Relaxed structures: MoReTe4

In MoReTe4, every Re atom was replaced by Nb, Ta or W. Each began in the structure of MoReTe4, and the atoms and the lattice relaxed within its symmetry.

MoNbTe4 (P-6m2), relaxed in rVV10 (VASP):
{"group": "P-6m2", "cell": {"a": 3.674, "c": 14.06}, "sites": [["Mo", "1e", "2/3", "1/3", 0], ["Nb", "1d", "1/3", "2/3", 0.5], ["Te", "2h", "1/3", "2/3", 0.1281], ["Te", "2i", "2/3", "1/3", 0.3667]]}
